Computed properties of NiPtGeSi (Pm)

This crystal was derived from Ni2GeSi (P21/m; itself made from NiGe by substitution) by replacing 50% of the Ni by Pt in an ordered pattern.

Structure relaxed by PBE in our DFT code. Relaxed separately: the machine-learned potential PET-OMat-S.

Computing times, on virtual CPUs of a shared Intel Xeon (Granite Rapids) server
Method | k-points | One run
PBE (our DFT code) | 7×10×6 | 6.2 min on 1 CPU
r2SCAN+rVV10 (VASP) | 7×10×6 | not given
PET-OMat-S | n/a | under 1 s on 1 CPU
One run is the wall time to compute the 8-atom cell from scratch, at fixed geometry with those k-points, plus any analysis of its bands, orbitals and charges, which differs between methods.

The density of states is a broadened average over interpolated bands, and can be 20% or more from the value at the Fermi level itself. The properties listed below are for a state with no moment on Ni.

data_NiPtGeSi
_symmetry_space_group_name_H-M 'Pm'
_symmetry_Int_Tables_number 6
_cell_length_a 5.485
_cell_length_b 3.571
_cell_length_c 5.997
_cell_angle_alpha 90
_cell_angle_beta 90.27
_cell_angle_gamma 90
loop_
_atom_site_label
_atom_site_fract_x
_atom_site_fract_y
_atom_site_fract_z
Si1 0.6789 0.5 0.9139
Si2 0.3179 0 0.0763
Pt1 0.4985 0.5 0.2932
Ni1 0.5008 0 0.7048
Ni2 0.0016 0.5 0.1849
Pt2 0.9865 0 0.8258
Ge1 0.1918 0.5 0.5901
Ge2 0.824 0 0.411

At 0 K, PET-OMat-S finds no imaginary vibration in a supercell of 64 atoms. Its PBE energy of mixing from Ni2GeSi and Pt2GeSi in the P21/m structure is +10 meV/atom.

Formation energy (eV/atom): PBE gives −0.475, PET-OMat-S gives −0.457
Volume per atom (Å³): PBE gives 14.68, PET-OMat-S gives 14.65
Bulk modulus (GPa): PET-OMat-S gives 142
Density of states within 0.4 eV of E_F (states/eV per atom): PBE gives 0.33

It has no band gap in PBE.